Relaxed structures: NbB2

In NbB2, one Nb atom in 8 was replaced by Cd or In. All runs used one cell of 24 atoms, in which the atoms and the lattice relaxed.

Cd substituting for Nb in NbB2 (P6/mmm), 1 in 8, relaxed in r2SCAN (VASP):
{"group": "P6/mmm", "cell": {"a": 6.188, "c": 6.832}, "sites": [["B", "4h", "1/3", "2/3", 0.2519], ["B", "12o", 0.1676, 0.3353, 0.2563], ["Cd", "1a", 0, 0, 0], ["Nb", "1b", 0, 0, 0.5], ["Nb", "3f", 0, 0.5, 0], ["Nb", "3g", 0, 0.5, 0.5]]}

Cd substituting for Nb in NbB2 (P6/mmm), 1 in 8, relaxed in PBEsol (GPAW):
{"group": "P6/mmm", "cell": {"a": 6.174, "c": 6.736}, "sites": [["B", "4h", "1/3", "2/3", 0.2513], ["B", "12o", 0.1676, 0.3351, 0.256], ["Cd", "1a", 0, 0, 0], ["Nb", "1b", 0, 0, 0.5], ["Nb", "3f", 0, 0.5, 0], ["Nb", "3g", 0, 0.5, 0.5]]}

Cd substituting for Nb in NbB2 (P6/mmm), 1 in 8, relaxed in TM (VASP):
{"group": "P6/mmm", "cell": {"a": 6.178, "c": 6.762}, "sites": [["B", "4h", "1/3", "2/3", 0.2515], ["B", "12o", 0.1676, 0.3351, 0.2558], ["Cd", "1a", 0, 0, 0], ["Nb", "1b", 0, 0, 0.5], ["Nb", "3f", 0, 0.5, 0], ["Nb", "3g", 0, 0.5, 0.5]]}

In substituting for Nb in NbB2 (P6/mmm), 1 in 8, relaxed in r2SCAN (VASP):
{"group": "P6/mmm", "cell": {"a": 6.17, "c": 6.875}, "sites": [["B", "4h", "1/3", "2/3", 0.2518], ["B", "12o", 0.1675, 0.335, 0.2565], ["In", "1a", 0, 0, 0], ["Nb", "1b", 0, 0, 0.5], ["Nb", "3f", 0, 0.5, 0], ["Nb", "3g", 0, 0.5, 0.5]]}

In substituting for Nb in NbB2 (P6/mmm), 1 in 8, relaxed in PBEsol (GPAW):
{"group": "P6/mmm", "cell": {"a": 6.161, "c": 6.772}, "sites": [["B", "4h", "1/3", "2/3", 0.2513], ["B", "12o", 0.1675, 0.335, 0.2564], ["In", "1a", 0, 0, 0], ["Nb", "1b", 0, 0, 0.5], ["Nb", "3f", 0, 0.5, 0], ["Nb", "3g", 0, 0.5, 0.5]]}

In substituting for Nb in NbB2 (P6/mmm), 1 in 8, relaxed in TM (VASP):
{"group": "P6/mmm", "cell": {"a": 6.167, "c": 6.794}, "sites": [["B", "4h", "1/3", "2/3", 0.2514], ["B", "12o", 0.1675, 0.3349, 0.2559], ["In", "1a", 0, 0, 0], ["Nb", "1b", 0, 0, 0.5], ["Nb", "3f", 0, 0.5, 0], ["Nb", "3g", 0, 0.5, 0.5]]}
